Computed properties of Al2B2N2AsP (P-6m2)

This crystal was built from AlBNAs (P-6m2; itself made from BN by substitution) by making a 1 + 1 superlattice of As and P (0001) planes (on the ordered crystal's own axes).

How was it computed?
The geometry is from PBE+D3(BJ) (Quantum ESPRESSO, 40 Ry cutoff) under symmetry constraints. Values from the machine-learned potential PET-OMat-S+D3(BJ) follow a separate relaxation.

Computing times, on virtual CPUs of a shared server
Method | k-points | One run
PBE+D3(BJ) (Quantum ESPRESSO) | 10×10×2 | 98 s on 1 CPU
PET-OMat-S+D3(BJ) | n/a | under 1 s on 1 CPU
One run is the wall time to compute the 8-atom cell from scratch, at fixed geometry with those k-points, plus any analysis of its bands, orbitals and charges, which differs between methods.

The formation energy's elemental references include orthorhombic P.

Where are the atoms?
The crystal is hexagonal (P-6m2). Its primitive cell in extended XYZ format, in Å:
8
Lattice="3.2085 0 0 -1.6043 2.7787 0 0 0 13.0553" pbc="T T T"
B 0 0 3.264
B 0 0 9.791
N 1.604 0.926 0.011
N 1.604 0.926 6.517
Al 0 0 0.013
Al 0 0 6.514
P 0 1.852 3.264
As 0 1.852 9.791

Al has 3 N at 1.85 Å.

What is known of its stability?
At 0 K, PBE+D3(BJ) finds it unstable, with imaginary vibration at the zone centre (down to 109i cm⁻¹).

What does the calculation predict?
Formation energy (eV/atom): PBE+D3(BJ) gives −0.291, PET-OMat-S+D3(BJ) gives −0.310
Volume per atom (Å³): PBE+D3(BJ) gives 14.55, PET-OMat-S+D3(BJ) gives 14.54
Bulk modulus (GPa): PET-OMat-S+D3(BJ) gives 87

It has no band gap in PBE+D3(BJ).